Relaxed structures: YMoN3

In YMoN3, every Y atom was replaced by La or Bi. Each began in the structure of YMoN3, and the atoms and the lattice relaxed within its symmetry.

YMoN3 (Cmcm), relaxed in HSE06 (our DFT code):
{"group": "Cmcm", "cell": {"a": 3.417, "b": 13.071, "c": 6.004}, "sites": [["Mo", "4c", 0, 0.4273, 0.75], ["N", "4c", 0, 0.0048, 0.25], ["N", "8f", 0, 0.3398, 0.5202], ["Y", "4c", 0, 0.1834, 0.75]]}

YMoN3 (Cmcm), relaxed in AM05 (VASP):
{"group": "Cmcm", "cell": {"a": 3.423, "b": 12.962, "c": 5.97}, "sites": [["Mo", "4c", 0, 0.4296, 0.75], ["N", "4c", 0, 0.0027, 0.25], ["N", "8f", 0, 0.34, 0.5186], ["Y", "4c", 0, 0.1853, 0.75]]}

YMoN3 (Cmcm), relaxed in mBEEF (VASP):
{"group": "Cmcm", "cell": {"a": 3.426, "b": 13.175, "c": 6.03}, "sites": [["Mo", "4c", 0, 0.4268, 0.75], ["N", "4c", 0, 0.0054, 0.25], ["N", "8f", 0, 0.3396, 0.5195], ["Y", "4c", 0, 0.1838, 0.75]]}

YMoN3 (Cmcm), relaxed in r2SCAN+SOC (our DFT code):
{"group": "Cmcm", "cell": {"a": 3.434, "b": 13.1, "c": 6.018}, "sites": [["Mo", "4c", 0, 0.4283, 0.75], ["N", "4c", 0, 0.0036, 0.25], ["N", "8f", 0, 0.3401, 0.5191], ["Y", "4c", 0, 0.184, 0.75]]}

LaMoN3 (Cmcm), relaxed in PBEsol (our DFT code):
{"group": "Cmcm", "cell": {"a": 3.529, "b": 13.514, "c": 6.223}, "sites": [["La", "4c", 0, 0.1786, 0.75], ["Mo", "4c", 0, 0.4254, 0.75], ["N", "4c", 0, 0.0123, 0.25], ["N", "8f", 0, 0.3393, 0.5289]]}

LaMoN3 (Cmcm), relaxed in r2SCAN (our DFT code):
{"group": "Cmcm", "cell": {"a": 3.536, "b": 13.678, "c": 6.299}, "sites": [["La", "4c", 0, 0.1779, 0.75], ["Mo", "4c", 0, 0.4243, 0.75], ["N", "4c", 0, 0.013, 0.25], ["N", "8f", 0, 0.34, 0.5306]]}

LaMoN3 (Cmcm), relaxed in AM05 (VASP):
{"group": "Cmcm", "cell": {"a": 3.527, "b": 13.525, "c": 6.225}, "sites": [["La", "4c", 0, 0.1784, 0.75], ["Mo", "4c", 0, 0.4249, 0.75], ["N", "4c", 0, 0.013, 0.25], ["N", "8f", 0, 0.3392, 0.5296]]}

LaMoN3 (Cmcm), relaxed in mBEEF (VASP):
{"group": "Cmcm", "cell": {"a": 3.52, "b": 13.715, "c": 6.286}, "sites": [["La", "4c", 0, 0.1782, 0.75], ["Mo", "4c", 0, 0.4231, 0.75], ["N", "4c", 0, 0.0141, 0.25], ["N", "8f", 0, 0.3393, 0.5301]]}

LaMoN3 (Cmcm), relaxed in r2SCAN+SOC (our DFT code):
{"group": "Cmcm", "cell": {"a": 3.535, "b": 13.676, "c": 6.299}, "sites": [["La", "4c", 0, 0.1779, 0.75], ["Mo", "4c", 0, 0.4243, 0.75], ["N", "4c", 0, 0.0129, 0.25], ["N", "8f", 0, 0.34, 0.5306]]}

BiMoN3 (Cmcm), relaxed in r2SCAN (our DFT code):
{"group": "Cmcm", "cell": {"a": 3.518, "b": 13.457, "c": 6.16}, "sites": [["Bi", "4c", 0, 0.1714, 0.75], ["Mo", "4c", 0, 0.4398, 0.75], ["N", "4c", 0, 0.003, 0.75], ["N", "8f", 0, 0.3584, 0.5166]]}

BiMoN3 (Cmcm), relaxed in AM05 (VASP):
{"group": "Cmcm", "cell": {"a": 3.526, "b": 13.198, "c": 6.099}, "sites": [["Bi", "4c", 0, 0.1764, 0.75], ["Mo", "4c", 0, 0.4428, 0.75], ["N", "4c", 0, 0.004, 0.75], ["N", "8f", 0, 0.3583, 0.5162]]}

BiMoN3 (Cmcm), relaxed in mBEEF (VASP):
{"group": "Cmcm", "cell": {"a": 3.494, "b": 13.575, "c": 6.185}, "sites": [["Bi", "4c", 0, 0.1687, 0.75], ["Mo", "4c", 0, 0.4364, 0.75], ["N", "4c", 0, 0.0009, 0.75], ["N", "8f", 0, 0.356, 0.5182]]}

BiMoN3 (Cmcm), relaxed in r2SCAN+SOC (our DFT code):
{"group": "Cmcm", "cell": {"a": 3.541, "b": 13.493, "c": 6.141}, "sites": [["Bi", "4c", 0, 0.1702, 0.75], ["Mo", "4c", 0, 0.4433, 0.75], ["N", "4c", 0, 0.0042, 0.75], ["N", "8f", 0, 0.3629, 0.5141]]}

BiMoN3 (Cmcm), held on the lattice of YMoN3, relaxed in HSE06 (our DFT code):
{"group": "Cmcm", "cell": {"a": 3.417, "b": 13.072, "c": 6.004}, "sites": [["Bi", "4c", 0, 0.1793, 0.75], ["Mo", "4c", 0, 0.4418, 0.75], ["N", "4c", 0, 0.0071, 0.75], ["N", "8f", 0, 0.356, 0.5179]]}

BiMoN3 (Cmcm), held on the lattice of YMoN3, relaxed in PBEsol (our DFT code):
{"group": "Cmcm", "cell": {"a": 3.425, "b": 12.955, "c": 5.968}, "sites": [["Bi", "4c", 0, 0.185, 0.75], ["Mo", "4c", 0, 0.4464, 0.75], ["N", "4c", 0, 0.0102, 0.75], ["N", "8f", 0, 0.3574, 0.5152]]}

BiMoN3 (Cmcm), held on the lattice of YMoN3, relaxed in r2SCAN (our DFT code):
{"group": "Cmcm", "cell": {"a": 3.435, "b": 13.1, "c": 6.018}, "sites": [["Bi", "4c", 0, 0.1808, 0.75], ["Mo", "4c", 0, 0.4428, 0.75], ["N", "4c", 0, 0.0077, 0.75], ["N", "8f", 0, 0.3563, 0.5164]]}

BiMoN3 (Cmcm), held on the lattice of YMoN3, relaxed in AM05 (VASP):
{"group": "Cmcm", "cell": {"a": 3.423, "b": 12.961, "c": 5.97}, "sites": [["Bi", "4c", 0, 0.1848, 0.75], ["Mo", "4c", 0, 0.4457, 0.75], ["N", "4c", 0, 0.0093, 0.75], ["N", "8f", 0, 0.357, 0.5162]]}

BiMoN3 (Cmcm), held on the lattice of YMoN3, relaxed in mBEEF (VASP):
{"group": "Cmcm", "cell": {"a": 3.426, "b": 13.176, "c": 6.03}, "sites": [["Bi", "4c", 0, 0.1788, 0.75], ["Mo", "4c", 0, 0.4397, 0.75], ["N", "4c", 0, 0.0056, 0.75], ["N", "8f", 0, 0.354, 0.5178]]}

BiMoN3 (Cmcm), held on the lattice of YMoN3, relaxed in r2SCAN+SOC (our DFT code):
{"group": "Cmcm", "cell": {"a": 3.435, "b": 13.1, "c": 6.018}, "sites": [["Bi", "4c", 0, 0.1808, 0.75], ["Mo", "4c", 0, 0.4446, 0.75], ["N", "4c", 0, 0.0088, 0.75], ["N", "8f", 0, 0.3586, 0.5153]]}
